Relaxed structures: TiHf

A uniaxial stress strained TiHf along [100]. Positive strain is tensile. Indices refer to the conventional cell of the ordered crystal (Pmm2). On the hexagonal axes of the simpler crystal in which Ti and Hf aren't told apart, [100] is of the type <0001>. The atoms and the rest of the lattice relaxed, so that the only stress is the imposed one.

TiHf (Pmm2), -1% uniaxial strain along [100], relaxed in PBEsol (GPAW):
{"group": "Pmm2", "cell": {"a": 2.956, "b": 4.721, "c": 8.172}, "sites": [["Hf", "1a", 0, 0, 0.0081], ["Hf", "1b", 0, 0.5, 0.4935], ["Hf", "1d", 0.5, 0.5, 0.8326], ["Ti", "1c", 0.5, 0, 0.3345], ["Ti", "1c", 0.5, 0, 0.6611], ["Ti", "1d", 0.5, 0.5, 0.1701]]}

TiHf (Pmm2), +1% uniaxial strain along [100], relaxed in PBEsol (GPAW):
{"group": "Pmm2", "cell": {"a": 3.016, "b": 4.701, "c": 8.138}, "sites": [["Hf", "1a", 0, 0, 0.008], ["Hf", "1b", 0, 0.5, 0.4936], ["Hf", "1d", 0.5, 0.5, 0.8327], ["Ti", "1c", 0.5, 0, 0.3347], ["Ti", "1c", 0.5, 0, 0.6608], ["Ti", "1d", 0.5, 0.5, 0.1702]]}

TiHf (Pmm2), +2% uniaxial strain along [100], relaxed in PBEsol (GPAW):
{"group": "Pmm2", "cell": {"a": 3.045, "b": 4.691, "c": 8.122}, "sites": [["Hf", "1a", 0, 0, 0.0079], ["Hf", "1b", 0, 0.5, 0.4937], ["Hf", "1d", 0.5, 0.5, 0.8328], ["Ti", "1c", 0.5, 0, 0.3348], ["Ti", "1c", 0.5, 0, 0.6605], ["Ti", "1d", 0.5, 0.5, 0.1703]]}

TiHf (Pmm2), +2% uniaxial strain along [100], other dimensions held, relaxed in PBEsol (GPAW):
{"group": "Pmm2", "cell": {"a": 3.045, "b": 4.711, "c": 8.155}, "sites": [["Hf", "1a", 0, 0, 0.0079], ["Hf", "1b", 0, 0.5, 0.4937], ["Hf", "1d", 0.5, 0.5, 0.8328], ["Ti", "1c", 0.5, 0, 0.3348], ["Ti", "1c", 0.5, 0, 0.6605], ["Ti", "1d", 0.5, 0.5, 0.1703]]}
